Relaxed structures: TaS2

A uniaxial stress strained TaS2 along [0001]. Positive strain is tensile. The atoms and the rest of the lattice relaxed, so that the only stress is the imposed one.

TaS2 (R-3m), -2% uniaxial strain along [0001], relaxed in r2SCAN+D3(BJ) (VASP):
{"group": "R-3m", "cell": {"a": 3.368, "c": 35.159}, "sites": [["S", "6c", 0, 0, 0.2079], ["S", "6c", 0, 0, 0.3727], ["Ta", "6c", 0, 0, 0.0824]]}

TaS2 (R-3m), -2% uniaxial strain along [0001], relaxed in rev-vdW-DF2 (VASP):
{"group": "R-3m", "cell": {"a": 3.354, "c": 35.109}, "sites": [["S", "6c", 0, 0, 0.2074], ["S", "6c", 0, 0, 0.3717], ["Ta", "6c", 0, 0, 0.0821]]}

TaS2 (R-3m), -1% uniaxial strain along [0001], relaxed in r2SCAN+D3(BJ) (VASP):
{"group": "R-3m", "cell": {"a": 3.365, "c": 35.518}, "sites": [["S", "6c", 0, 0, 0.2083], ["S", "6c", 0, 0, 0.373], ["Ta", "6c", 0, 0, 0.0824]]}

TaS2 (R-3m), -1% uniaxial strain along [0001], relaxed in rev-vdW-DF2 (VASP):
{"group": "R-3m", "cell": {"a": 3.352, "c": 35.467}, "sites": [["S", "6c", 0, 0, 0.2077], ["S", "6c", 0, 0, 0.372], ["Ta", "6c", 0, 0, 0.0821]]}

TaS2 (R-3m), +1% uniaxial strain along [0001], relaxed in r2SCAN+D3(BJ) (VASP):
{"group": "R-3m", "cell": {"a": 3.362, "c": 36.236}, "sites": [["S", "6c", 0, 0, 0.2089], ["S", "6c", 0, 0, 0.3738], ["Ta", "6c", 0, 0, 0.0824]]}

TaS2 (R-3m), +1% uniaxial strain along [0001], relaxed in rev-vdW-DF2 (VASP):
{"group": "R-3m", "cell": {"a": 3.347, "c": 36.184}, "sites": [["S", "6c", 0, 0, 0.2085], ["S", "6c", 0, 0, 0.3727], ["Ta", "6c", 0, 0, 0.0821]]}

TaS2 (R-3m), +2% uniaxial strain along [0001], relaxed in r2SCAN+D3(BJ) (VASP):
{"group": "R-3m", "cell": {"a": 3.36, "c": 36.595}, "sites": [["S", "6c", 0, 0, 0.2093], ["S", "6c", 0, 0, 0.3742], ["Ta", "6c", 0, 0, 0.0824]]}

TaS2 (R-3m), +2% uniaxial strain along [0001], relaxed in rev-vdW-DF2 (VASP):
{"group": "R-3m", "cell": {"a": 3.346, "c": 36.542}, "sites": [["S", "6c", 0, 0, 0.2089], ["S", "6c", 0, 0, 0.3731], ["Ta", "6c", 0, 0, 0.0821]]}

TaS2 (R-3m), +2% uniaxial strain along [0001], other dimensions held, relaxed in r2SCAN+D3(BJ) (VASP):
{"group": "R-3m", "cell": {"a": 3.363, "c": 36.595}, "sites": [["S", "6c", 0, 0, 0.2093], ["S", "6c", 0, 0, 0.3742], ["Ta", "6c", 0, 0, 0.0824]]}

TaS2 (R-3m), +2% uniaxial strain along [0001], other dimensions held, relaxed in rev-vdW-DF2 (VASP):
{"group": "R-3m", "cell": {"a": 3.349, "c": 36.542}, "sites": [["S", "6c", 0, 0, 0.2089], ["S", "6c", 0, 0, 0.3731], ["Ta", "6c", 0, 0, 0.0821]]}
